Relaxed structures: TbNi4Si

Biaxial strain was applied to TbNi4Si in the (001) plane. Positive strain is tensile. Indices refer to the conventional cell of the ordered crystal (Cmmm). The atoms and the rest of the lattice relaxed, so that the only stress is the imposed one.

TbNi4Si (Cmmm), spin-polarized, relaxed in PBE (VASP):
{"group": "Cmmm", "cell": {"a": 5.076, "b": 8.175, "c": 3.958}, "sites": [["Ni", "4f", 0.25, 0.25, 0.5], ["Ni", "4i", 0, 0.3417, 0], ["Si", "2c", 0, 0.5, 0.5], ["Tb", "2a", 0, 0, 0]]}

TbNi4Si (Cmmm), -1% biaxial strain in the (001) plane, spin-polarized, relaxed in PBE (VASP):
{"group": "Cmmm", "cell": {"a": 5.025, "b": 8.093, "c": 3.987}, "sites": [["Ni", "4f", 0.25, 0.25, 0.5], ["Ni", "4i", 0, 0.3408, 0], ["Si", "2c", 0, 0.5, 0.5], ["Tb", "2a", 0, 0, 0]]}

TbNi4Si (Cmmm), -0.5% biaxial strain in the (001) plane, spin-polarized, relaxed in PBE (VASP):
{"group": "Cmmm", "cell": {"a": 5.051, "b": 8.134, "c": 3.973}, "sites": [["Ni", "4f", 0.25, 0.25, 0.5], ["Ni", "4i", 0, 0.3413, 0], ["Si", "2c", 0, 0.5, 0.5], ["Tb", "2a", 0, 0, 0]]}

TbNi4Si (Cmmm), +0.5% biaxial strain in the (001) plane, spin-polarized, relaxed in PBE (VASP):
{"group": "Cmmm", "cell": {"a": 5.101, "b": 8.216, "c": 3.944}, "sites": [["Ni", "4f", 0.25, 0.25, 0.5], ["Ni", "4i", 0, 0.3422, 0], ["Si", "2c", 0, 0.5, 0.5], ["Tb", "2a", 0, 0, 0]]}

TbNi4Si (Cmmm), +1% biaxial strain in the (001) plane, spin-polarized, relaxed in PBE (VASP):
{"group": "Cmmm", "cell": {"a": 5.127, "b": 8.257, "c": 3.93}, "sites": [["Ni", "4f", 0.25, 0.25, 0.5], ["Ni", "4i", 0, 0.3426, 0], ["Si", "2c", 0, 0.5, 0.5], ["Tb", "2a", 0, 0, 0]]}

TbNi4Si (Cmmm), +1% biaxial strain in the (001) plane, other dimensions held, spin-polarized, relaxed in PBE (VASP):
{"group": "Cmmm", "cell": {"a": 5.127, "b": 8.257, "c": 3.958}, "sites": [["Ni", "4f", 0.25, 0.25, 0.5], ["Ni", "4i", 0, 0.3426, 0], ["Si", "2c", 0, 0.5, 0.5], ["Tb", "2a", 0, 0, 0]]}
